Relaxed structures: HfSeTe

In a sheet of HfSeTe, one Te atom in 12 was replaced by Cl, Br or Bi. All runs used one cell of 36 atoms, in which the atoms and the in-plane lattice relaxed.

Cl substituting for Te in a sheet of HfSeTe, 1 in 12, relaxed in PBEsol (VASP):
36
Lattice="11.3273 6.5398 0 -11.3273 6.5398 0 0 0 16.3786" pbc="T T F"
Te -1.846 3.237 6.5
Te 1.846 3.237 6.5
Te -5.642 3.258 6.476
Te 5.642 3.258 6.476
Te -7.601 6.52 6.5
Te -3.776 6.54 6.459
Te 3.776 6.54 6.459
Te 7.601 6.52 6.5
Te 0 6.564 6.476
Te -1.88 9.862 6.5
Te 1.88 9.862 6.5
Cl 0 0 7.021
Hf -5.635 5.436 8.335
Hf 5.635 5.436 8.335
Hf -1.89 5.481 8.335
Hf 1.89 5.481 8.335
Hf -3.802 8.702 8.335
Hf 3.802 8.702 8.335
Hf -3.755 2.168 8.36
Hf 3.755 2.168 8.36
Hf 0 2.253 8.424
Hf -9.376 5.413 8.424
Hf 9.376 5.413 8.424
Hf 0 8.743 8.36
Se -3.77 4.364 9.837
Se 3.77 4.364 9.837
Se -5.663 7.623 9.837
Se -1.894 7.633 9.837
Se 1.894 7.633 9.837
Se 5.663 7.623 9.837
Se -1.887 1.089 9.875
Se 1.887 1.089 9.875
Se -7.526 4.345 9.871
Se 7.526 4.345 9.871
Se 0 4.39 9.871
Se 0 10.901 9.875

Br substituting for Te in a sheet of HfSeTe, 1 in 12, relaxed in PBEsol (VASP):
36
Lattice="11.3479 6.5517 0 -11.3479 6.5517 0 0 0 16.3786" pbc="T T F"
Te -5.653 3.264 6.49
Te -1.863 3.263 6.507
Te 1.863 3.263 6.507
Te 5.653 3.264 6.49
Te -7.591 6.533 6.507
Te 7.591 6.533 6.507
Te -3.783 6.552 6.474
Te 0 6.575 6.49
Te 3.783 6.552 6.474
Te -1.895 9.859 6.507
Te 1.895 9.859 6.507
Br 0 0 6.811
Hf -5.642 5.445 8.35
Hf 5.642 5.445 8.35
Hf -1.895 5.495 8.35
Hf 1.895 5.495 8.35
Hf -3.811 8.715 8.35
Hf 3.811 8.715 8.35
Hf -3.764 2.173 8.365
Hf 3.764 2.173 8.365
Hf 0 2.277 8.416
Hf -9.376 5.413 8.416
Hf 9.376 5.413 8.416
Hf 0 8.758 8.365
Se -3.773 4.368 9.847
Se 3.773 4.368 9.847
Se -5.679 7.635 9.847
Se 5.679 7.635 9.847
Se -1.896 7.652 9.847
Se 1.896 7.652 9.847
Se -1.877 1.084 9.854
Se 1.877 1.084 9.854
Se -7.535 4.35 9.877
Se 0 4.403 9.877
Se 7.535 4.35 9.877
Se 0 10.936 9.854
